Trigonal NiCuSn2 from first principles

This crystal was built from AuCuSn2 (P3m1; itself made from AuSn by substitution) by replacing Au by Ni.

We optimised the atoms and lattice with plane-wave PBEsol in Quantum ESPRESSO, keeping the symmetry. For comparison we relaxed it with the machine-learned potential MACE-MPA-0 and PBE (VASP).

Computing times, on virtual CPUs of a shared server
Method | k-points | One run
PBEsol (Quantum ESPRESSO) | 8×8×2 | 6.9 min on 8 CPUs
PBE (VASP) | 8×8×2 | not given
MACE-MPA-0 | n/a | under 1 s on 1 CPU
One run is the wall time to compute the 12-atom cell from scratch, at fixed geometry with those k-points, plus any analysis of its bands, orbitals and charges, which differs between methods.

The density of states is a broadened average over interpolated bands, and can be 20% or more from the value at the Fermi level itself. The properties listed below are for a state with no moment on Ni.

The crystal is trigonal, P3m1 (No. 156), with a = 3.997 Å, c = 15.115 Å. Its sites are Cu 1a (0, 0, 0.0013), 1a (0, 0, 0.4975), 1a (0, 0, 0.6679); Sn 1c (2/3, 1/3, 0.2495), 1b (1/3, 2/3, 0.0902), 1c (2/3, 1/3, 0.5830), 1b (1/3, 2/3, 0.4088), 1c (2/3, 1/3, 0.9125), 1b (1/3, 2/3, 0.7560); Ni 1a (0, 0, 0.1669), 1a (0, 0, 0.3311), 1a (0, 0, 0.8352).

Property | Method and value
Formation energy (eV/atom) | PBEsol gives −0.182, MACE-MPA-0 gives −0.136, PBE gives −0.144
Volume per atom (Å³) | PBEsol gives 17.42, MACE-MPA-0 gives 18.43, PBE gives 18.32
Bulk modulus (GPa) | MACE-MPA-0 gives 86
Density of states within 0.4 eV of E_F (states/eV per atom) | PBEsol gives 0.41, PBE gives 0.43

It has no band gap in PBEsol, and the states at the Fermi level are mainly Sn p and Ni d.

At 0 K, MACE-MPA-0 finds no imaginary vibration in a supercell of 48 atoms.